TaNbSe8ICl (P1)

This crystal was built from TaTe4I (P-1) by replacing 50% of the I by Cl in an ordered pattern, then replacing Te by Se, then replacing 50% of the Ta by Nb in an ordered pattern.

VASP relaxed the cell in r2SCAN+D3(BJ), with PBE PAW potentials (Cl, Se, Nb_sv, I, Ta_pv), a 450 eV cutoff, Gaussian smearing of 0.1 eV. A copy was also relaxed with rev-vdW-DF2 (VASP).

Computing times, on virtual CPUs of a shared Intel Xeon server
Method | k-points | One run
r2SCAN+D3(BJ) (VASP) | 5×5×5 | not given
r2SCAN+D3(BJ) (GPAW) | 5×5×5 | 4.8 min on 8 CPUs
rev-vdW-DF2 (VASP) | 5×5×5 | not given
MGGAC (VASP) | 5×5×5 | not given
r2SCAN+rVV10 (VASP) | 5×5×5 | not given
One run is the wall time to compute the 12-atom cell from scratch, at fixed geometry with those k-points, plus any analysis of its bands, orbitals and charges, which differs between methods.

Spin-orbit coupling is left out of the properties listed below, though the crystal holds I. The formation energy's elemental references include the I2 molecule.

Property | Method and value
Band gap (eV) | r2SCAN+D3(BJ) gives 0.00, rev-vdW-DF2 gives 0.15
Formation energy (eV/atom) | r2SCAN+D3(BJ) gives −0.605, rev-vdW-DF2 gives −0.561
Volume per atom (Å³) | r2SCAN+D3(BJ) gives 25.57, rev-vdW-DF2 gives 25.48

It has no band gap in r2SCAN+D3(BJ).

The crystal is triclinic (P1). Its primitive cell in extended XYZ format, in Å:
12
Lattice="6.577 -0.0026 0.0364 -1.5144 7.0042 0.3086 -1.7536 -3.258 6.5052" pbc="T T T"
Se -2.394 3.853 4.968
Se 5.699 -0.058 1.985
Se -0.894 0.14 4.382
Se 4.183 3.573 2.533
Se 0.927 5.432 1.482
Se 2.407 -1.749 5.359
Se 0.884 3.369 4.073
Se 2.42 0.323 2.677
Cl 0.884 2.79 0.537
I 2.419 1.079 6.234
Nb -0.745 5.366 3.575
Ta 2.549 5.349 3.605